Zr2PtNiSi4 (Cmc21)

Zr2PtNiSi4 was derived from Zr2PtNiSi4 (Pm; itself made from PtSi by substitution) by rearranging the Ni and Pt atoms into a pattern of space group Cmc21.

r2SCAN: meta-GGA DFT (VASP), gave the structure
PBEsol: plane-wave DFT (VASP), relaxed for itself
LDA: plane-wave DFT (GPAW), at the r2SCAN geometry

Computing times, on virtual CPUs of a shared Intel Xeon server
Method | k-points | One run
r2SCAN (VASP) | 6×6×6 | not given
r2SCAN (GPAW) | 6×6×6 | 19 min on 8 CPUs
PBEsol (VASP) | 6×6×6 | not given
LDA (GPAW) | 6×6×6 | 8.5 min on 8 CPUs
revTPSS (VASP) | 6×6×6 | not given
One run is the wall time to compute the 16-atom cell from scratch, at fixed geometry with those k-points, plus any analysis of its bands, orbitals and charges, which differs between methods.

The properties listed below are for a state with no moment on Ni. The density of states is a broadened average over interpolated bands, and can be 20% or more from the value at the Fermi level itself. The k-mesh alone can make changes of about 3% in the density of states, so its trend here is hardly resolved.

The crystal is orthorhombic (Cmc21). Its primitive cell in fractional coordinates:
a, b, c = 6.103, 6.032, 7.543 Å; α, β, γ = 90°, 113.86°, 90°
Si 0.0039 0.6812 0.0078
Si 0.5026 0.6613 0.0053
Si 0.2155 0.3287 0.9181
Si 0.7026 0.3287 0.9181
Si 0.2478 0.1812 0.4956
Si 0.7491 0.1613 0.4982
Si 0.0362 0.8287 0.5853
Si 0.5491 0.8287 0.5853
Ni 0.3438 0.5084 0.6876
Ni 0.9079 0.0084 0.8159
Pt 0.843 0.503 0.6861
Pt 0.4087 0.003 0.8173
Zr 0.9046 0.4987 0.3076
Zr 0.403 0.4987 0.3076
Zr 0.8487 0.9987 0.1958
Zr 0.3471 0.9987 0.1958

Formation energy (eV/atom): r2SCAN gives −0.498, PBEsol gives −0.590
Volume per atom (Å³): r2SCAN gives 15.87, PBEsol gives 15.51
Density of states within 0.4 eV of E_F (states/eV per atom): r2SCAN gives 0.48, PBEsol gives 0.50, LDA gives 0.52

It has no band gap in r2SCAN, and the states at the Fermi level are mainly Zr d and Ni d. The machine-learned potential SevenNet-0 has no result, as it relaxes the crystal to another structure.